Relaxed structures: HfTa2C3

One point defect at a time was put into HfTa2C3: C vacancy (site 1 of 2); Hf vacancy; Ta vacancy. The perfect cell has 30 atoms. Its lattice was held, and the atoms relaxed.

A neutral C vacancy (site 1 of 2) in HfTa2C3 (Immm), 30-atom cell, relaxed in LDA:
29
Lattice="4.7277 2.2315 -4.7316 4.7277 2.2315 4.7316 6.3037 -4.463 0" pbc="T T T"
Ta 4.73 2.217 -3.164
C 7.883 0.008 -3.125
C 6.317 -2.247 -1.598
C 9.455 -2.232 -1.61
C 6.29 2.247 -1.598
C 9.446 2.242 -1.627
Ta 3.141 -0.004 -1.548
Ta 6.304 0 -1.535
Ta 9.466 0.004 -1.548
Ta 12.539 0.01 -1.512
Hf 4.738 -2.242 -0.019
Hf 7.849 -2.222 -0.041
C 1.565 0.01 -0.003
C 4.719 -0.001 0.016
C 7.888 0.001 0.016
C 11.042 -0.01 -0.003
C 14.183 0 -0.016
Hf 4.758 2.222 -0.041
Hf 7.87 2.242 -0.019
Hf 11.031 2.232 -0.027
C 6.31 -2.235 1.608
Ta 3.138 -0.117 1.559
Ta 6.304 0 1.559
Ta 12.605 0.014 1.568
Ta 9.47 0.117 1.559
C 6.298 2.235 1.608
C 9.453 2.223 1.607
C 7.889 -0.01 3.104
Ta 4.796 2.222 3.219

A neutral Hf vacancy in HfTa2C3 (Immm), 30-atom cell, relaxed in LDA:
{"group": "C2/m", "cell": {"a": 10.456, "b": 9.463, "c": 7.724, "beta": 119.43}, "sites": [["C", "2b", 0, 0.5, 0], ["C", "4g", 0, 0.1697, 0], ["C", "4i", 0.1019, 0, 0.4002], ["C", "4i", 0.1999, 0.5, 0.8019], ["C", "8j", 0.1015, 0.3258, 0.398], ["C", "8j", 0.1991, 0.1707, 0.7988], ["Hf", "4i", 0.0964, 0, 0.8944], ["Hf", "4i", 0.1981, 0.5, 0.3035], ["Ta", "4h", 0, 0.1724, 0.5], ["Ta", "8j", 0.096, 0.3357, 0.8938], ["Ta", "8j", 0.2099, 0.1612, 0.3036]]}

A neutral Ta vacancy in HfTa2C3 (Immm), 30-atom cell, relaxed in LDA:
29
Lattice="4.7277 2.2315 -4.7316 4.7277 2.2315 4.7316 6.3037 -4.463 0" pbc="T T T"
Ta 11.032 -2.176 -3.156
C 7.868 -0.017 -3.123
C 6.356 -2.239 -1.58
C 9.463 -2.214 -1.604
Ta 6.243 -0.061 -1.61
Ta 3.153 -0.039 -1.582
Ta 12.668 0.061 -1.61
C 6.304 2.232 -1.618
C 9.448 2.214 -1.604
Ta 9.455 0 -1.52
C 7.82 0.002 -0.062
C 11.091 -0.002 -0.062
Hf 4.728 -2.232 -0.045
Hf 7.942 -2.194 0.041
Hf 11.034 -2.206 0.016
C 1.576 0 0.006
C 4.73 -0.008 -0.006
C 14.181 0.008 -0.006
Hf 7.877 2.206 0.016
Hf 10.969 2.194 0.041
C 9.48 -2.343 1.634
C 6.315 -2.214 1.609
Ta 3.151 -0.055 1.576
Ta 6.356 -0.005 1.569
Ta 12.555 0.005 1.569
C 6.304 2.232 1.612
C 9.431 2.343 1.634
Ta 11.031 -2.192 3.149
C 7.827 0.007 3.151
